Computed properties of Sn3Se2I2 (C2/m)

This crystal was modelled from Pb3S2I2 (C2/m) by replacing Pb by Sn, then replacing S by Se.

How was it computed?
Structure relaxed by r2SCAN+rVV10 in our DFT code. Also run on that structure: the hybrid HSE06 (our DFT code) and Hartree-Fock (our DFT code). Relaxed separately: rVV10 (our DFT code).

Computing times, on virtual CPUs of a shared Intel Xeon server
Method | k-points | One run
r2SCAN+rVV10 (our DFT code) | 7×7×3 | 2.1 min on 1 CPU
rVV10 (our DFT code) | 7×7×3 | 71 s on 1 CPU
r2SCAN (our DFT code) | 7×7×3 | 98 s on 1 CPU
SCAN+rVV10 (VASP) | 7×7×3 | not given
HSE06 (our DFT code) | 4×4×2 | 1.8 min on 2 CPUs
Hartree-Fock (our DFT code) | 4×4×2 | 4.8 min on 2 CPUs
One run is the wall time to compute the 7-atom cell from scratch, at fixed geometry with those k-points, plus any analysis of its bands, orbitals and charges, which differs between methods.

Spin-orbit coupling is left out of the properties listed below, though the crystal holds I. The formation energy's elemental references include the I2 molecule. Hartree-Fock is exact exchange with no correlation, and so no screening. Hartree-Fock typically makes a semiconductor's gap 5.9 eV too wide.

Where are the atoms?
{"space_group": "C2/m (No. 12)", "abc_angstrom": [14.022, 4.295, 8.035], "angles": [90, 98.71, 90], "sites": [["Se", "4i", 0.3678, 0, 0.0892], ["I", "4i", 0.1126, 0, 0.3681], ["Sn", "2a", 0, 0, 0], ["Sn", "4i", 0.7535, 0, 0.2185]]}

What does the calculation predict?
Property | Method and value
Band gap (eV) | r2SCAN+rVV10 gives 0.68, HSE06 gives 0.88, rVV10 gives 0.59, Hartree-Fock gives 5.09
Formation energy (eV/atom) | r2SCAN+rVV10 gives −0.571, rVV10 gives −0.627
Volume per atom (Å³) | r2SCAN+rVV10 gives 34.16, rVV10 gives 35.20
Harmonic-mean electron mass (m_e) | r2SCAN+rVV10 gives 0.311, rVV10 gives 0.236
Harmonic-mean hole mass (m_e) | r2SCAN+rVV10 gives 0.25, rVV10 gives 0.27
Highest TO phonon at Γ (cm⁻¹) | r2SCAN+rVV10 gives 157, rVV10 gives 143

In r2SCAN+rVV10 the valence edge is mainly Se p and Sn s; the conduction edge is mainly Sn p.

What is known of its stability?
At 0 K, r2SCAN+rVV10 finds no imaginary vibration at the zone centre, though rVV10 finds almost no stiffness against one strain.